Relaxed structures: Fe

In pure Fe, one Fe atom in 36 was replaced by Zr, Rh or Ir. All runs used one cell of 36 atoms, in which the atoms and the lattice relaxed.

Zr substituting for Fe in Fe (P63/mmc), 1 in 36, spin-polarized, relaxed in PBEsol (doubtful):
{"group": "P-6m2", "cell": {"a": 7.356, "c": 7.805}, "sites": [["Fe", "1b", 0, 0, 0.5], ["Fe", "1c", "1/3", "2/3", 0], ["Fe", "1d", "1/3", "2/3", 0.5], ["Fe", "1e", "2/3", "1/3", 0], ["Fe", "1f", "2/3", "1/3", 0.5], ["Fe", "6l", 0.0003, 0.3444, 0], ["Fe", "6m", 0.3384, 0.0038, 0.5], ["Fe", "6n", 0.1095, 0.5547, 0.2519], ["Fe", "6n", 0.116, 0.2319, 0.263], ["Fe", "6n", 0.4409, 0.2204, 0.2492], ["Zr", "1a", 0, 0, 0]]}

Rh substituting for Fe in Fe (P63/mmc), 1 in 36, spin-polarized, relaxed in PBEsol (doubtful):
{"group": "P-6m2", "cell": {"a": 7.318, "c": 7.733}, "sites": [["Fe", "1b", 0, 0, 0.5], ["Fe", "1c", "1/3", "2/3", 0], ["Fe", "1d", "1/3", "2/3", 0.5], ["Fe", "1e", "2/3", "1/3", 0], ["Fe", "1f", "2/3", "1/3", 0.5], ["Fe", "6l", 0.0008, 0.338, 0], ["Fe", "6m", 0.3344, 0.0006, 0.5], ["Fe", "6n", 0.1103, 0.5551, 0.2509], ["Fe", "6n", 0.1136, 0.2272, 0.2547], ["Fe", "6n", 0.444, 0.222, 0.2501], ["Rh", "1a", 0, 0, 0]]}

Ir substituting for Fe in Fe (P63/mmc), 1 in 36, spin-polarized, relaxed in PBEsol (doubtful):
{"group": "P-6m2", "cell": {"a": 7.322, "c": 7.739}, "sites": [["Fe", "1b", 0, 0, 0.5], ["Fe", "1c", "1/3", "2/3", 0], ["Fe", "1d", "1/3", "2/3", 0.5], ["Fe", "1e", "2/3", "1/3", 0], ["Fe", "1f", "2/3", "1/3", 0.5], ["Fe", "6l", 0.0004, 0.3379, 0], ["Fe", "6m", 0.3347, 0.0008, 0.5], ["Fe", "6n", 0.1104, 0.5552, 0.2509], ["Fe", "6n", 0.1138, 0.2275, 0.2548], ["Fe", "6n", 0.4444, 0.2222, 0.2503], ["Ir", "1a", 0, 0, 0]]}
